Monoclinic Zr3Ir6Fe2Co from first principles

This crystal was modelled from ZrIr2Co (P4/mmm) by replacing 66.7% of the Co by Fe in an ordered pattern.

We optimised the atoms and lattice with plane-wave PBEsol, keeping the symmetry. For comparison we relaxed it with the machine-learned potential PET-OMat-S and r2SCAN.

Computing times, on virtual CPUs of a shared AMD EPYC server
Method | k-points | One run
PBEsol | 6×6×5 | 2.4 min on 1 CPU
r2SCAN | 6×6×5 | 82 s on 2 CPUs
HSE06 | 6×6×5 | 2.2 min on 16 CPUs
PET-OMat-S | n/a | under 1 s on 1 CPU
PBEsol+DMFT (w2dynamics) | 8×8×6 | not given
One run is the wall time to compute the 12-atom cell from scratch, at fixed geometry with those k-points, plus any analysis of its bands, orbitals and charges, which differs between methods. DMFT's k-points and times are for primitive cells, which can have fewer atoms, and one run covers its bands and all the iterations of its loop.

The density of states is a broadened average over interpolated bands, and can be 20% or more from the value at the Fermi level itself. Bulk Zr3Ir6Fe2Co was computed with parallel spins. At its relaxed geometry under PBEsol, the lower of two antiparallel starts ends within 15 meV per magnetic atom, so the true order is left open. A review of the runs doubts the density of states from r2SCAN and HSE06, as this method may have relaxed the cell to another structure than the given one.

The crystal is monoclinic, C2/m (No. 12), with a = 9.417 Å, b = 5.529 Å, c = 6.717 Å, β = 91.5°. Its sites are Fe 4i (0.163, 0, 0.664); Co 2b (0, 1/2, 0); Zr 2a (0, 0, 0), 4i (0.338, 0, 0.328); Ir 4e (1/4, 1/4, 0), 8j (0.086, 0.250, 0.334).

At 0 K, PBEsol finds no imaginary vibration at the zone centre, though r2SCAN finds it unstable, with imaginary vibration at the zone centre (down to 193i cm⁻¹).

Formation energy (eV/atom): PBEsol gives −0.513, PET-OMat-S gives −0.520
Spin moment per atom (μB): PBEsol gives 0.32, r2SCAN gives 0.80
Volume per atom (Å³): PBEsol gives 14.57, PET-OMat-S gives 14.96
Bulk modulus (GPa): PBEsol gives 245, PET-OMat-S gives 215
Density of states within 0.4 eV of E_F (states/eV per atom): PBEsol gives 0.98, r2SCAN gives 0.62
Shear modulus (GPa): PBEsol gives 125, PET-OMat-S gives 107

It has no band gap in PBEsol, and the states at the Fermi level are mainly Ir d and Fe d. The hybrid HISS in a DFT program has no result, as it relaxes the crystal to another structure. Dynamical mean-field theory (PBEsol+DMFT in w2dynamics; U = 7.3 eV and J = 0.88 eV on Co d; U = 6.6 eV and J = 0.82 eV on Fe d) describes the paramagnet at 600 K. Such results depend on U and J. The paramagnet is a metal whose quasiparticles are damped, so its mass enhancement is rough. It has a mass enhancement of 2.9 and unscreened d moments of up to 1.8 μB.